Relaxed structures: KLaHf2O6

Films of KLaHf2O6 with (100) faces were cut to different thicknesses. Each has the bulk's composition, and bare surfaces. The in-plane lattice was held at the bulk's, and all atoms relaxed.

The (100) surface of KLaHf2O6 (I-42m), 5.7 Å film, relaxed in PBEsol:
20
Lattice="5.6877 0 0 0 8.3226 0 0 0 18.0143" pbc="T T F"
O 1.492 2.327 6.652
O 4.196 5.996 6.652
K 2.844 0 6.887
La 2.844 4.161 7.296
Hf 0.188 2.113 8.052
O 3.842 2.127 8.134
O 0 4.161 8.115
O 1.846 6.195 8.134
Hf 5.5 6.21 8.052
O 0 0 8.272
O 2.844 4.161 9.743
O 2.844 0 9.899
O 0.998 2.034 9.881
O 4.69 6.288 9.881
Hf 3.032 2.049 9.962
Hf 2.656 6.274 9.962
La 0 0 10.718
K 0 4.161 11.127
O 4.335 1.835 11.363
O 1.352 6.488 11.363

The (100) surface of KLaHf2O6 (I-42m), 8.5 Å film, relaxed in PBEsol:
30
Lattice="5.6877 0 0 0 8.3226 0 0 0 20.8582" pbc="T T F"
O 1.758 2.387 6.611
O 3.93 5.935 6.611
K 2.844 0 7.224
O 0 0 7.634
La 2.844 4.161 7.6
Hf 0.167 2.079 7.688
O 0 4.161 7.685
Hf 5.52 6.244 7.688
O 3.93 2.195 8.642
O 1.758 6.128 8.642
O 1.06 1.925 9.411
O 4.628 6.398 9.411
La 0 0 10.429
O 2.844 0 10.429
Hf 2.844 2.07 10.429
K 0 4.161 10.429
O 2.844 4.161 10.429
Hf 2.844 6.253 10.429
O 4.628 1.925 11.447
O 1.06 6.398 11.447
O 1.758 2.195 12.216
O 3.93 6.128 12.216
O 0 0 13.224
Hf 5.52 2.079 13.171
O 0 4.161 13.173
Hf 0.167 6.244 13.171
La 2.844 4.161 13.258
K 2.844 0 13.634
O 3.93 2.387 14.247
O 1.758 5.935 14.247

The (100) surface of KLaHf2O6 (I-42m), 11.4 Å film, relaxed in PBEsol:
40
Lattice="5.6877 0 0 0 8.3226 0 0 0 23.7021" pbc="T T F"
O 1.767 2.392 6.605
O 3.921 5.93 6.605
K 2.844 0 7.151
O 0 0 7.581
La 2.844 4.161 7.572
Hf 0.193 2.066 7.707
O 0 4.161 7.703
Hf 5.495 6.257 7.707
O 3.945 2.186 8.619
O 1.743 6.136 8.619
O 1.084 1.896 9.427
O 4.604 6.426 9.427
Hf 2.927 2.066 10.389
O 2.844 4.161 10.419
Hf 2.761 6.257 10.389
La 0 0 10.519
O 2.844 0 10.454
K 0 4.161 10.465
O 4.624 1.906 11.533
O 1.064 6.416 11.533
O 1.78 2.255 12.169
O 3.908 6.068 12.169
K 2.844 0 13.237
O 0 4.161 13.249
La 2.844 4.161 13.183
O 0 0 13.283
Hf 0.083 2.095 13.313
Hf 5.604 6.227 13.313
O 3.927 2.265 14.276
O 1.76 6.058 14.276
O 1.101 1.975 15.084
O 4.587 6.348 15.084
O 2.844 0 16
Hf 3.036 2.095 15.996
Hf 2.651 6.227 15.996
La 0 0 16.131
O 2.844 4.161 16.121
K 0 4.161 16.551
O 4.611 1.769 17.097
O 1.077 6.553 17.097
